Relaxed structures: MoOBr4

In MoOBr4, one O atom in 5 was replaced by N, F or Cl. All runs used one cell of 30 atoms, in which the atoms and the lattice relaxed.

MoOBr4 (I4), relaxed in rVV10:
{"group": "I4", "cell": {"a": 8.894, "c": 3.934}, "sites": [["Br", "8c", 0.0763, 0.2685, 0.0831], ["Mo", "2a", 0, 0, 0.0043], ["O", "2a", 0, 0, 0.5618]]}

N substituting for O in MoOBr4 (I4), 1 in 5, relaxed in r2SCAN+rVV10:
{"group": "I4", "cell": {"a": 8.842, "c": 19.761}, "sites": [["Br", "8c", 0.0768, 0.2647, 0.4192], ["Br", "8c", 0.0771, 0.2662, 0.0143], ["Br", "8c", 0.0795, 0.2648, 0.817], ["Br", "8c", 0.081, 0.2668, 0.2135], ["Br", "8c", 0.0814, 0.2636, 0.6193], ["Mo", "2a", 0, 0, 0.1938], ["Mo", "2a", 0, 0, 0.4007], ["Mo", "2a", 0, 0, 0.6019], ["Mo", "2a", 0, 0, 0.8014], ["Mo", "2a", 0, 0, 0.9997], ["N", "2a", 0, 0, 0.1095], ["O", "2a", 0, 0, 0.3155], ["O", "2a", 0, 0, 0.5159], ["O", "2a", 0, 0, 0.7148], ["O", "2a", 0, 0, 0.9119]]}

N substituting for O in MoOBr4 (I4), 1 in 5, relaxed in rVV10:
{"group": "I4", "cell": {"a": 8.85, "c": 19.762}, "sites": [["Br", "8c", 0.0785, 0.2694, 0.4191], ["Br", "8c", 0.079, 0.2703, 0.8165], ["Br", "8c", 0.0792, 0.2707, 0.0139], ["Br", "8c", 0.0797, 0.2718, 0.2138], ["Br", "8c", 0.0812, 0.2688, 0.619], ["Mo", "2a", 0, 0, 0.0009], ["Mo", "2a", 0, 0, 0.1954], ["Mo", "2a", 0, 0, 0.4019], ["Mo", "2a", 0, 0, 0.6031], ["Mo", "2a", 0, 0, 0.8026], ["N", "2a", 0, 0, 0.1093], ["O", "2a", 0, 0, 0.3152], ["O", "2a", 0, 0, 0.5153], ["O", "2a", 0, 0, 0.7142], ["O", "2a", 0, 0, 0.9112]]}

F substituting for O in MoOBr4 (I4), 1 in 5, spin-polarized, relaxed in r2SCAN+rVV10:
{"group": "I4", "cell": {"a": 8.93, "c": 19.326}, "sites": [["Br", "8c", 0.0719, 0.2643, 0.017], ["Br", "8c", 0.0735, 0.2633, 0.8165], ["Br", "8c", 0.0736, 0.2653, 0.2136], ["Br", "8c", 0.0758, 0.265, 0.4127], ["Br", "8c", 0.0766, 0.2635, 0.615], ["F", "2a", 0, 0, 0.1149], ["Mo", "2a", 0, 0, 0.0023], ["Mo", "2a", 0, 0, 0.2193], ["Mo", "2a", 0, 0, 0.41], ["Mo", "2a", 0, 0, 0.6025], ["Mo", "2a", 0, 0, 0.8008], ["O", "2a", 0, 0, 0.3121], ["O", "2a", 0, 0, 0.5115], ["O", "2a", 0, 0, 0.7117], ["O", "2a", 0, 0, 0.9139]]}

F substituting for O in MoOBr4 (I4), 1 in 5, spin-polarized, relaxed in rVV10:
{"group": "I4", "cell": {"a": 8.943, "c": 19.391}, "sites": [["Br", "8c", 0.0735, 0.2686, 0.0156], ["Br", "8c", 0.0743, 0.2691, 0.2126], ["Br", "8c", 0.076, 0.2681, 0.8155], ["Br", "8c", 0.0772, 0.2689, 0.4123], ["Br", "8c", 0.0798, 0.2683, 0.6139], ["F", "2a", 0, 0, 0.1139], ["Mo", "2a", 0, 0, 0.0031], ["Mo", "2a", 0, 0, 0.2215], ["Mo", "2a", 0, 0, 0.4162], ["Mo", "2a", 0, 0, 0.6086], ["Mo", "2a", 0, 0, 0.8039], ["O", "2a", 0, 0, 0.3133], ["O", "2a", 0, 0, 0.5128], ["O", "2a", 0, 0, 0.712], ["O", "2a", 0, 0, 0.913]]}

Cl substituting for O in MoOBr4 (I4), 1 in 5, spin-polarized, relaxed in r2SCAN+rVV10:
{"group": "I4", "cell": {"a": 8.886, "c": 20.474}, "sites": [["Br", "8c", 0.0721, 0.2663, 0.4191], ["Br", "8c", 0.0737, 0.2671, 0.2311], ["Br", "8c", 0.0754, 0.2625, 0.8107], ["Br", "8c", 0.0754, 0.2626, 0.0033], ["Br", "8c", 0.0771, 0.2641, 0.6152], ["Cl", "2a", 0, 0, 0.1175], ["Mo", "2a", 0, 0, 0.2306], ["Mo", "2a", 0, 0, 0.4109], ["Mo", "2a", 0, 0, 0.5985], ["Mo", "2a", 0, 0, 0.7917], ["Mo", "2a", 0, 0, 0.9843], ["O", "2a", 0, 0, 0.3235], ["O", "2a", 0, 0, 0.5141], ["O", "2a", 0, 0, 0.7083], ["O", "2a", 0, 0, 0.9017]]}

Cl substituting for O in MoOBr4 (I4), 1 in 5, spin-polarized, relaxed in rVV10:
{"group": "I4", "cell": {"a": 8.889, "c": 20.355}, "sites": [["Br", "8c", 0.0743, 0.2718, 0.2279], ["Br", "8c", 0.075, 0.2691, 0.0027], ["Br", "8c", 0.0762, 0.2706, 0.4169], ["Br", "8c", 0.077, 0.2676, 0.8107], ["Br", "8c", 0.0823, 0.2691, 0.6144], ["Cl", "2a", 0, 0, 0.1156], ["Mo", "2a", 0, 0, 0.2356], ["Mo", "2a", 0, 0, 0.4203], ["Mo", "2a", 0, 0, 0.6049], ["Mo", "2a", 0, 0, 0.7947], ["Mo", "2a", 0, 0, 0.9872], ["O", "2a", 0, 0, 0.3239], ["O", "2a", 0, 0, 0.5155], ["O", "2a", 0, 0, 0.7082], ["O", "2a", 0, 0, 0.9019]]}
